ScAg2Sb (P4/mmm)

The starting structure is a calculated one from the Alexandria database (agm003168074).

Our DFT code relaxed the cell in PBEsol, with our DFT code's soft PAW datasets, plane waves to 420 eV, Gaussian smearing of 0.1 eV. A copy was also relaxed with the machine-learned potential PET-OMAD-S.

Computing times, on virtual CPUs of a shared AMD EPYC server
Method | k-points | One run
PBEsol (our DFT code) | 9×9×8 | 26 s on 1 CPU
r2SCAN (our DFT code) | 9×9×8 | 25 s on 1 CPU
OFR2 (VASP) | 9×9×8 | not given
HSE06 (our DFT code) | 7×7×7 | 46 s on 2 CPUs
PET-OMAD-S | n/a | under 1 s on 1 CPU
One run is the wall time to compute the 4-atom cell from scratch, at fixed geometry with those k-points, plus any analysis of its bands, orbitals and charges, which differs between methods.

The plasma energy is the unscreened one, from the bands' slopes on the Fermi surface, which was sampled on a fine grid of its own, and not on the k-mesh. It is not the plasmon's energy, which is shifted by transitions between bands. Among metals that have been measured, Drude fits to optical data mostly come within 10% of such values for simple and noble metals. They are up to about 40% lower for transition metals and their compounds, and lower still for strongly correlated ones. The mean over directions is a root mean square, and can be far from the value in any one direction: here the values in the basal plane and along c differ by a factor of up to 1.6. The resistivity is only the part that phonons cause in a perfect, ordered crystal, by the Boltzmann equation with harmonic phonons and no thermal expansion. In tests, half of 74 compounds measured 1.1 to 2 times r2SCAN's value, or 1.2 to 2.1 times PBEsol's, in part from their defects. A quarter measured more, carbides often several times as much, and a few about a third less than was computed. The mean over directions is the inverse of the mean conductivity, and is near a polycrystal's value.

The crystal is tetragonal (P4/mmm). Its primitive cell in JSON:
{"lattice_angstrom": [[4.0826, 0.0, 0.0], [0.0, 4.0826, 0.0], [0.0, 0.0, 4.6591]], "species": ["Sc", "Ag", "Ag", "Sb"], "fractional": [[0.0, 0.0, 0.0], [0.0, 0.5, 0.5], [0.5, 0.0, 0.5], [0.5, 0.5, 0.0]]}

At 0 K, PBEsol finds no imaginary vibration in a supercell of 108 atoms.

Method | Formation energy (eV/atom) | Volume per atom (Å³) | Resistivity from phonons at 300 K (mean over directions), in μΩ cm | Drude plasma energy (mean over directions), in eV
PBEsol | −0.409 | 19.41 | 20.6 | 4.22
PET-OMAD-S | −0.400 | 19.44 | n/a | n/a

It has no band gap in PBEsol. It has none in HSE06 either.